Relaxed structures: NbRu3O8

A uniaxial stress strained NbRu3O8 along [1-100]. Positive strain is tensile. Indices refer to the conventional cell of the ordered crystal (R-3). On the cubic axes of the simpler crystal in which Nb and Ru aren't told apart, [1-100] is of the type <211>. The atoms and the rest of the lattice relaxed, so that the only stress is the imposed one.

NbRu3O8 (R-3), -1.2% uniaxial strain along [1-100], relaxed in PBE (VASP):
{"group": "P-1", "cell": {"a": 4.9, "b": 4.94, "c": 4.941, "alpha": 90.24, "beta": 90.52, "gamma": 90.5}, "sites": [["Nb", "1h", 0.5, 0.5, 0.5], ["O", "2i", 0.1484, 0.3489, 0.6526], ["O", "2i", 0.1538, 0.845, 0.8438], ["O", "2i", 0.3482, 0.8508, 0.3472], ["O", "2i", 0.3488, 0.3469, 0.1484], ["Ru", "1b", 0, 0, 0.5], ["Ru", "1c", 0, 0.5, 0], ["Ru", "1d", 0.5, 0, 0]]}

NbRu3O8 (R-3), -2.4% uniaxial strain along [1-100], relaxed in PBE (VASP):
{"group": "P-1", "cell": {"a": 4.866, "b": 4.946, "c": 4.948, "alpha": 90.37, "beta": 91.19, "gamma": 91.13}, "sites": [["Nb", "1h", 0.5, 0.5, 0.5], ["O", "2i", 0.1482, 0.3505, 0.6535], ["O", "2i", 0.1514, 0.8458, 0.8435], ["O", "2i", 0.3482, 0.8504, 0.3471], ["O", "2i", 0.3505, 0.3454, 0.1479], ["Ru", "1b", 0, 0, 0.5], ["Ru", "1c", 0, 0.5, 0], ["Ru", "1d", 0.5, 0, 0]]}

NbRu3O8 (R-3), -3.6% uniaxial strain along [1-100], relaxed in PBE (VASP):
{"group": "P-1", "cell": {"a": 4.833, "b": 4.953, "c": 4.956, "alpha": 90.53, "beta": 91.86, "gamma": 91.75}, "sites": [["Nb", "1h", 0.5, 0.5, 0.5], ["O", "2i", 0.148, 0.3522, 0.6543], ["O", "2i", 0.1489, 0.8465, 0.843], ["O", "2i", 0.348, 0.85, 0.3467], ["O", "2i", 0.3522, 0.344, 0.1472], ["Ru", "1b", 0, 0, 0.5], ["Ru", "1c", 0, 0.5, 0], ["Ru", "1d", 0.5, 0, 0]]}

NbRu3O8 (R-3), -3.6% uniaxial strain along [1-100], other dimensions held, relaxed in PBE (VASP):
{"group": "P-1", "cell": {"a": 4.816, "b": 4.905, "c": 4.905, "alpha": 90.82, "beta": 91.25, "gamma": 91.25}, "sites": [["Nb", "1h", 0.5, 0.5, 0.5], ["O", "2i", 0.1467, 0.6524, 0.3519], ["O", "2i", 0.1496, 0.8437, 0.8465], ["O", "2i", 0.3493, 0.3471, 0.8514], ["O", "2i", 0.3512, 0.1457, 0.346], ["Ru", "1b", 0, 0, 0.5], ["Ru", "1c", 0, 0.5, 0], ["Ru", "1d", 0.5, 0, 0]]}
